Relaxed structures: InGaPAs

Films of InGaPAs with (11-20) faces were cut to different thicknesses. Each has the bulk's composition, and bare surfaces. Indices refer to the conventional cell of the ordered crystal (R3m). The in-plane lattice was held at the bulk's, and all atoms relaxed.

The (11-20) surface of InGaPAs (R3m), 4.1 Å film, relaxed in PBEsol (VASP):
8
Lattice="7.1083 0 0 -2.3291 6.6515 0 0 0 15.0346" pbc="T T F"
As 5.673 3.38 6.08
P 3.458 0.198 6.47
Ga 3.75 2.398 7.206
In -0.963 5.664 7.252
In 0.202 2.338 7.783
Ga 2.585 5.724 7.829
P 2.294 3.523 8.565
As 6.837 0.055 8.955

The (11-20) surface of InGaPAs (R3m), 6.1 Å film, relaxed in PBEsol (VASP):
12
Lattice="7.1083 0 0 -2.3291 6.6515 0 0 0 17.0691" pbc="T T F"
As 5.856 3.205 6.121
P 3.66 0.086 6.427
In -0.95 5.707 6.764
Ga 3.73 2.37 6.968
As 6.853 0.056 8.535
In -0.165 2.669 8.535
P 2.306 3.501 8.535
Ga 2.168 5.958 8.535
Ga 3.73 2.37 10.101
In -0.95 5.707 10.305
P 3.66 0.086 10.643
As 5.856 3.205 10.948

The (11-20) surface of InGaPAs (R3m), 8.1 Å film, relaxed in PBEsol (VASP):
16
Lattice="7.1083 0 0 -2.3291 6.6515 0 0 0 19.1037" pbc="T T F"
As 5.824 3.225 6.003
P 3.658 0.08 6.522
In -0.925 5.641 6.911
Ga 3.803 2.364 7.067
In -0.043 2.592 8.262
Ga 2.248 5.894 8.53
P 2.358 3.46 8.563
As 6.913 0.025 8.655
As 5.749 3.351 10.449
P 3.522 0.134 10.541
Ga 3.413 2.568 10.574
In -1.208 5.918 10.842
Ga 2.638 5.69 12.036
In 0.239 2.315 12.193
P 2.494 3.406 12.582
As 4.659 6.551 13.1
